Relaxed structures: BiSeI

In BiSeI, a fraction x of the I atoms was replaced by Br. Every composition used one cell of 12 atoms with 4 of these sites, and the atoms and the lattice relaxed.

BiSeI (P21/m), relaxed in HSE06+D3(BJ) (our DFT code):
{"group": "P2_1/m", "cell": {"a": 6.434, "b": 4.164, "c": 7.469, "beta": 92.03}, "sites": [["Bi", "2e", 0.0259, 0.25, 0.2197], ["I", "2e", 0.2852, 0.25, 0.6054], ["Se", "2e", 0.2601, 0.75, 0.0689]]}

BiSeI (P21/m), relaxed in LDA (CP2K):
{"group": "P2_1/m", "cell": {"a": 6.539, "b": 4.171, "c": 7.431, "beta": 92.56}, "sites": [["Bi", "2e", 0.0208, 0.25, 0.2224], ["I", "2e", 0.2885, 0.25, 0.6043], ["Se", "2e", 0.2557, 0.75, 0.0766]]}

Bi4Se4I3Br (Cm), relaxed in rVV10 (our DFT code):
{"group": "Cm", "cell": {"a": 13.06, "b": 8.532, "c": 9.883, "beta": 129.62}, "sites": [["Bi", "2a", 0.4716, 0.5, 0.2211], ["Bi", "2a", 0.4727, 0, 0.2223], ["Bi", "4b", 0.2739, 0.2515, 0.7775], ["Br", "2a", 0.045, 0.5, 0.5996], ["I", "2a", 0.0292, 0, 0.6011], ["I", "4b", 0.2204, 0.2462, 0.4007], ["Se", "2a", 0.4682, 0, 0.9276], ["Se", "2a", 0.4699, 0.5, 0.9286], ["Se", "4b", 0.2774, 0.2492, 0.0716]]}

Bi4Se4I3Br (Cm), relaxed in HSE06+D3(BJ) (our DFT code):
{"group": "Cm", "cell": {"a": 12.742, "b": 8.291, "c": 9.646, "beta": 129.79}, "sites": [["Bi", "2a", 0.4714, 0.5, 0.2205], ["Bi", "2a", 0.4716, 0, 0.2213], ["Bi", "4b", 0.2745, 0.2515, 0.7781], ["Br", "2a", 0.0471, 0.5, 0.6041], ["I", "2a", 0.0305, 0, 0.6026], ["I", "4b", 0.2187, 0.2466, 0.3981], ["Se", "2a", 0.4696, 0, 0.9316], ["Se", "2a", 0.4713, 0.5, 0.9317], ["Se", "4b", 0.276, 0.2495, 0.068]]}

Bi2Se2IBr (Pm), relaxed in r2SCAN+D3(BJ) (our DFT code):
{"group": "Pm", "cell": {"a": 6.575, "b": 4.185, "c": 7.42, "beta": 90.7}, "sites": [["Bi", "1a", 0.0094, 0, 0.225], ["Bi", "1b", 0.9769, 0.5, 0.7769], ["Br", "1b", 0.738, 0.5, 0.404], ["I", "1a", 0.2894, 0, 0.5933], ["Se", "1a", 0.7406, 0, 0.9277], ["Se", "1b", 0.2458, 0.5, 0.073]]}

Bi2Se2IBr (Pm), relaxed in rVV10 (our DFT code):
{"group": "Pm", "cell": {"a": 6.415, "b": 4.251, "c": 7.549, "beta": 90.72}, "sites": [["Bi", "1a", 0.0144, 0, 0.2249], ["Bi", "1b", 0.9714, 0.5, 0.7771], ["Br", "1b", 0.7314, 0.5, 0.4043], ["I", "1a", 0.2966, 0, 0.5928], ["Se", "1a", 0.7255, 0, 0.9299], ["Se", "1b", 0.2606, 0.5, 0.0709]]}

Bi2Se2IBr (Pm), relaxed in HSE06+D3(BJ) (our DFT code):
{"group": "Pm", "cell": {"a": 6.279, "b": 4.133, "c": 7.35, "beta": 90.66}, "sites": [["Bi", "1a", 0.0148, 0, 0.2245], ["Bi", "1b", 0.9714, 0.5, 0.7778], ["Br", "1b", 0.7317, 0.5, 0.4006], ["I", "1a", 0.2956, 0, 0.5961], ["Se", "1a", 0.7276, 0, 0.9329], ["Se", "1b", 0.259, 0.5, 0.0682]]}

Bi2Se2IBr (Pm), relaxed in LDA (CP2K):
{"group": "Pm", "cell": {"a": 6.275, "b": 4.136, "c": 7.341, "beta": 90.72}, "sites": [["Bi", "1a", 0.0136, 0, 0.2252], ["Bi", "1b", 0.9733, 0.5, 0.776], ["Br", "1b", 0.728, 0.5, 0.4036], ["I", "1a", 0.2987, 0, 0.5946], ["Se", "1a", 0.7257, 0, 0.9299], ["Se", "1b", 0.2607, 0.5, 0.0708]]}

Bi4Se4IBr3 (Cm), relaxed in rVV10 (our DFT code):
{"group": "Cm", "cell": {"a": 12.675, "b": 8.452, "c": 9.745, "beta": 129.75}, "sites": [["Bi", "2a", 0.4796, 0.5, 0.2261], ["Bi", "2a", 0.4804, 0, 0.227], ["Bi", "4b", 0.2741, 0.251, 0.7746], ["Br", "2a", 0.0364, 0.5, 0.5928], ["Br", "4b", 0.2148, 0.2459, 0.4061], ["I", "2a", 0.0184, 0, 0.5913], ["Se", "2a", 0.4756, 0, 0.9272], ["Se", "2a", 0.4765, 0.5, 0.9282], ["Se", "4b", 0.2777, 0.2489, 0.073]]}

Bi4Se4IBr3 (Cm), relaxed in HSE06+D3(BJ) (our DFT code):
{"group": "Cm", "cell": {"a": 12.429, "b": 8.223, "c": 9.525, "beta": 129.96}, "sites": [["Bi", "2a", 0.4796, 0, 0.2261], ["Bi", "2a", 0.4796, 0.5, 0.2257], ["Bi", "4b", 0.2744, 0.251, 0.7753], ["Br", "2a", 0.0392, 0.5, 0.5981], ["Br", "4b", 0.2125, 0.2462, 0.4022], ["I", "2a", 0.0203, 0, 0.5938], ["Se", "2a", 0.4758, 0, 0.9308], ["Se", "2a", 0.4766, 0.5, 0.9306], ["Se", "4b", 0.2775, 0.2492, 0.07]]}

BiSeBr (P21/m), relaxed in r2SCAN+D3(BJ) (our DFT code):
{"group": "P2_1/m", "cell": {"a": 6.362, "b": 4.14, "c": 7.309, "beta": 90.73}, "sites": [["Bi", "2e", 0.0141, 0.25, 0.2279], ["Br", "2e", 0.2731, 0.25, 0.5919], ["Se", "2e", 0.2616, 0.75, 0.076]]}

BiSeBr (P21/m), relaxed in rVV10 (our DFT code):
{"group": "P2_1/m", "cell": {"a": 6.219, "b": 4.209, "c": 7.432, "beta": 90.79}, "sites": [["Bi", "2e", 0.0172, 0.25, 0.2282], ["Br", "2e", 0.2807, 0.25, 0.5905], ["Se", "2e", 0.2754, 0.75, 0.0759]]}

BiSeBr (P21/m), relaxed in HSE06+D3(BJ) (our DFT code):
{"group": "P2_1/m", "cell": {"a": 6.118, "b": 4.096, "c": 7.241, "beta": 90.71}, "sites": [["Bi", "2e", 0.0172, 0.25, 0.2275], ["Br", "2e", 0.2794, 0.25, 0.5944], ["Se", "2e", 0.2719, 0.75, 0.0728]]}

BiSeBr (P21/m), relaxed in LDA (CP2K):
{"group": "P2_1/m", "cell": {"a": 6.046, "b": 4.097, "c": 7.241, "beta": 90.8}, "sites": [["Bi", "2e", 0.0173, 0.25, 0.2282], ["Br", "2e", 0.2845, 0.25, 0.593], ["Se", "2e", 0.2776, 0.75, 0.0742]]}
